Relaxed structures: BaPdIn

Films of BaPdIn were cut with (001) or (110) faces. Each has the bulk's composition, and bare surfaces. Indices refer to the conventional cell of the ordered crystal (C2/m). The in-plane lattice was held at the bulk's, and all atoms relaxed.

BaPdIn (C2/m), relaxed in r2SCAN+rVV10:
{"group": "C2/m", "cell": {"a": 12.497, "b": 4.72, "c": 5.903, "beta": 100.38}, "sites": [["Ba", "4i", 0.1206, 0, 0.322], ["In", "4i", 0.0961, 0.5, 0.8241], ["Pd", "4i", 0.2049, 0, 0.8739]]}

The (001) surface of BaPdIn (C2/m), 11.4 Å film, relaxed in r2SCAN:
12
Lattice="4.7388 0 0 -2.3694 6.3259 0 0 0 22.3526" pbc="T T F"
Ba 2.369 3.776 6.399
In 2.369 0.176 7.277
Pd 0 1.464 7.504
Pd 2.369 2.369 8.975
In 0 3.636 9.255
Ba 2.369 6.253 10.14
Ba 2.369 2.888 12.212
In 0 5.504 13.098
Pd 0 0.446 13.378
Pd 2.369 1.351 14.848
In 0 2.639 15.076
Ba 2.369 5.365 15.954

The (001) surface of BaPdIn (C2/m), 11.4 Å film, relaxed in PBEsol:
12
Lattice="4.7237 0 0 -2.3618 6.1992 0 0 0 22.3526" pbc="T T F"
Ba 2.362 3.74 6.5
In 2.362 0.183 7.41
Pd 0 1.483 7.6
Pd 2.362 2.388 9.045
In 0 3.656 9.324
Ba 2.362 6.167 10.186
Ba 2.362 2.791 12.167
In 0 5.301 13.029
Pd 0 0.37 13.308
Pd 2.362 1.276 14.752
In 0 2.576 14.942
Ba 2.362 5.218 15.853

The (001) surface of BaPdIn (C2/m), 11.4 Å film, relaxed in r2SCAN+rVV10:
12
Lattice="4.7199 0 0 -2.3599 6.2462 0 0 0 22.3526" pbc="T T F"
Ba 2.36 3.711 6.404
In 2.36 0.142 7.336
Pd 0 1.443 7.534
Pd 2.36 2.35 8.998
In 0 3.629 9.264
Ba 2.36 6.189 10.174
Ba 2.36 2.836 12.178
In 0 5.397 13.089
Pd 0 0.43 13.354
Pd 2.36 1.336 14.818
In 0 2.638 15.016
Ba 2.36 5.315 15.948

The (110) surface of BaPdIn (C2/m), 8.8 Å film, relaxed in r2SCAN:
12
Lattice="5.9756 0.0605 0 -1.188 6.65 0 0 0 20.9687" pbc="T T F"
In -0.14 6.275 6.606
Ba 1.562 3.16 7.487
Pd 4.588 4.221 7.601
Ba 4.3 0.391 8.818
Pd 0.131 6 9.239
In 4.782 3.731 10.172
In 1.247 1.575 10.797
Pd 4.71 5.956 11.729
Ba 1.729 4.915 12.151
Pd 1.441 1.085 13.368
Ba 4.467 2.145 13.481
In -0.995 5.62 14.363

The (110) surface of BaPdIn (C2/m), 8.8 Å film, relaxed in PBEsol:
12
Lattice="5.8166 0 0 -1.2223 6.5203 0 0 0 20.9687" pbc="T T F"
In -0.23 6.079 6.579
Ba 1.464 3.029 7.502
Pd 4.393 3.97 7.626
Ba 4.179 0.32 8.805
Pd 0.046 5.859 9.223
In 4.569 3.564 10.207
In 1.248 1.569 10.761
Pd 4.548 5.794 11.746
Ba 1.638 4.814 12.164
Pd 1.424 1.163 13.343
Ba 4.353 2.104 13.467
In -0.992 5.575 14.39

The (110) surface of BaPdIn (C2/m), 8.8 Å film, relaxed in r2SCAN+rVV10:
12
Lattice="5.9021 0.0527 0 -1.1812 6.572 0 0 0 20.9687" pbc="T T F"
In -0.179 6.167 6.591
Ba 1.542 3.092 7.472
Pd 4.516 4.103 7.614
Ba 4.236 0.371 8.815
Pd 0.11 5.922 9.229
In 4.707 3.66 10.188
In 1.242 1.575 10.78
Pd 4.657 5.885 11.74
Ba 1.712 4.864 12.154
Pd 1.433 1.132 13.355
Ba 4.406 2.143 13.496
In -0.956 5.588 14.378
